Trigonal Ru2CuAl4 from first principles

Ru2CuAl4 was derived from Ir2CuAl4 (R-3m) by replacing Ir by Ru.

How was it computed?
Structure relaxed by r2SCAN in the program VASP. Relaxed separately: PBEsol (VASP), the machine-learned potential SevenNet-0 and GAM (VASP).

Computing times, on virtual CPUs of a shared AMD EPYC server
Method | k-points | One run
r2SCAN (VASP) | 11×11×11 | not given
PBEsol (VASP) | 11×11×11 | not given
GAM (VASP) | 11×11×11 | not given
SevenNet-0 | n/a | under 1 s on 1 CPU
PBEsol+DMFT (w2dynamics) | 10×10×10 | 8.3 min on 8 CPUs
One run is the wall time to compute the 7-atom cell from scratch, at fixed geometry with those k-points, plus any analysis of its bands, orbitals and charges, which differs between methods. DMFT's k-points and times are for primitive cells, which can have fewer atoms, and one run covers its bands and all the iterations of its loop.

GAM is a nonseparable gradient functional of the Minnesota family, made for molecules, including those with transition metals. The density of states is a broadened average over interpolated bands, and can be 20% or more from the value at the Fermi level itself.

What does the calculation predict?
Method | Formation energy (eV/atom) | Volume per atom (Å³) | Bulk modulus (GPa) | Density of states at E_F (states/eV per atom)
r2SCAN | −0.536 | 14.19 | n/a | 0.25
PBEsol | −0.462 | 14.13 | n/a | 0.28
SevenNet-0 | −0.521 | 14.01 | 152 | n/a
GAM | −0.354 | 13.91 | n/a | 0.55

It has no band gap in r2SCAN, and the states at the Fermi level are mainly Ru d. Dynamical mean-field theory (PBEsol+DMFT in w2dynamics; U = 4.7 eV and J = 0.62 eV on Ru d) describes the paramagnet at 600 K. Such results depend on U and J. The paramagnet is a Fermi liquid. It has a mass enhancement of 1.1 and no large unscreened d moment.

What is known of its stability?
At 0 K, SevenNet-0 finds no imaginary vibration in a supercell of 56 atoms.

Where are the atoms?
The crystal is trigonal, R-3m (No. 166, hexagonal axes), with a = 4.232 Å, c = 19.218 Å. Its sites are Al 6c (0, 0, 0.1331), 6c (0, 0, 0.3987); Cu 3a (0, 0, 0); Ru 6c (0, 0, 0.2653).